Relaxed structures: WSe2

The amount of Fe in strained WSe2 was varied, by putting it in place of one W atom in cells of 24 and 12 atoms. In each cell the atoms and the lattice normal to the strained plane relaxed.

WSe2 (P63/mmc), under +4.5% of biaxial strain in the (0001) plane, relaxed in rev-vdW-DF2 (VASP):
{"group": "P6_3/mmc", "cell": {"a": 3.428, "c": 12.874}, "sites": [["Se", "4f", "1/3", "2/3", 0.1224], ["W", "2d", "1/3", "2/3", 0.75]]}

Fe substituting for W in WSe2 (P63/mmc), under +4.5% of biaxial strain in the (0001) plane, 12.5% Fe, spin-polarized, relaxed in rev-vdW-DF2 (VASP):
{"group": "P-6m2", "cell": {"a": 6.856, "c": 12.749}, "sites": [["Fe", "1a", 0, 0, 0], ["Se", "2g", 0, 0, 0.3712], ["Se", "2h", "1/3", "2/3", 0.1304], ["Se", "6n", 0.3238, 0.1619, 0.1231], ["Se", "6n", 0.5002, 0.0004, 0.3711], ["W", "1d", "1/3", "2/3", 0.5], ["W", "3j", 0.0054, 0.5027, 0], ["W", "3k", 0.3331, 0.1666, 0.5]]}

Fe substituting for W in WSe2 (P63/mmc), under +4.5% of biaxial strain in the (0001) plane, 25% Fe, spin-polarized, relaxed in rev-vdW-DF2 (VASP):
12
Lattice="3.4282 0 0 -1.7141 2.9689 0 0 0 25.1584" pbc="T T T"
Se 0 1.979 1.728
Fe 1.714 0.99 3.145
Se 0 1.979 4.561
Se 1.714 0.99 7.644
W 0 1.979 9.286
Se 1.714 0.99 10.929
Se 0 1.979 14.081
W 1.714 0.99 15.724
Se 0 1.979 17.366
Se 1.714 0.99 20.519
W 0 1.979 22.162
Se 1.714 0.99 23.804
